Relaxed structures: Sc5GeS4

The outermost plane of Sc on both faces of a (110) film of Sc5GeS4 was replaced by Y, In or Lu. The film has 20 atoms in its cell. They relaxed, at the in-plane lattice that an earlier step gave it.

A (110) film of Sc5GeS4, about 12 Å thick ({210} on the underlying cubic axes), relaxed in PBEsol:
20
Lattice="5.2018 0 0 -2.6009 5.8322 0 0 0 23.5241" pbc="T T F"
S 0 4.531 6.406
Sc 2.601 4.433 6.695
S 2.601 2.248 7.683
Sc 0 2.443 7.857
Sc 0 5.798 8.828
Ge 2.601 5.828 8.797
S 0 3.498 10.084
Sc 2.601 3.482 10.052
Sc 0 1.15 11.197
S 2.601 1.16 11.159
Sc 0 4.682 12.327
S 2.601 4.672 12.365
S 0 2.334 13.441
Sc 2.601 2.351 13.473
Sc 0 0.034 14.696
Ge 2.601 0.004 14.728
Sc 0 3.389 15.667
S 2.601 3.585 15.841
Sc 2.601 1.399 16.829
S 0 1.301 17.118

A (110) film of Sc5GeS4, about 12 Å thick ({210} on the underlying cubic axes), with Y for the outermost Sc, relaxed in PBEsol:
20
Lattice="5.2018 0 0 -2.6009 5.8322 0 0 0 23.7132" pbc="T T F"
S 0 4.514 6.391
Y 2.601 4.473 6.617
S 2.601 2.224 7.781
Sc 0 2.44 7.949
Ge 0 0.002 8.901
Sc 0 5.799 8.952
Sc 2.601 3.481 10.136
S 0 3.494 10.172
Sc 0 1.16 11.301
S 2.601 1.161 11.26
Sc 0 4.672 12.412
S 2.601 4.671 12.453
S 0 2.338 13.541
Sc 2.601 2.351 13.577
Sc 0 0.034 14.761
Ge 0 5.83 14.812
Sc 0 3.392 15.765
S 2.601 3.608 15.933
Y 2.601 1.359 17.096
S 0 1.318 17.322

A (110) film of Sc5GeS4, about 12 Å thick ({210} on the underlying cubic axes), with In for the outermost Sc, relaxed in PBEsol:
20
Lattice="5.2018 0 0 -2.6009 5.8322 0 0 0 23.7132" pbc="T T F"
In 2.601 5.602 6.015
S 0 4.603 6.614
S 2.601 2.336 7.802
Sc 0 2.474 7.843
Sc 2.601 0.021 8.824
Ge 0 0.001 8.876
S 0 3.517 10.144
Sc 2.601 3.501 10.101
Sc 0 1.166 11.245
S 2.601 1.161 11.278
S 2.601 4.671 12.436
Sc 0 4.666 12.468
S 0 2.315 13.569
Sc 2.601 2.332 13.613
Ge 0 5.831 14.837
Sc 2.601 5.811 14.889
Sc 0 3.358 15.871
S 2.601 3.496 15.912
S 0 1.23 17.1
In 2.601 0.23 17.699

A (110) film of Sc5GeS4, about 12 Å thick ({210} on the underlying cubic axes), with Lu for the outermost Sc, relaxed in PBEsol:
20
Lattice="5.2018 0 0 -2.6009 5.8322 0 0 0 23.7132" pbc="T T F"
S 0 4.516 6.421
Lu 2.601 4.461 6.688
S 2.601 2.233 7.77
Sc 0 2.435 7.953
Ge 0 0 8.903
Sc 0 5.795 8.954
Sc 2.601 3.479 10.142
S 0 3.492 10.175
Sc 0 1.159 11.302
S 2.601 1.16 11.259
Sc 0 4.673 12.411
S 2.601 4.673 12.454
S 0 2.341 13.538
Sc 2.601 2.353 13.571
Sc 0 0.037 14.759
Ge 2.601 0 14.81
Sc 0 3.397 15.76
S 2.601 3.599 15.944
Lu 2.601 1.371 17.025
S 0 1.316 17.293
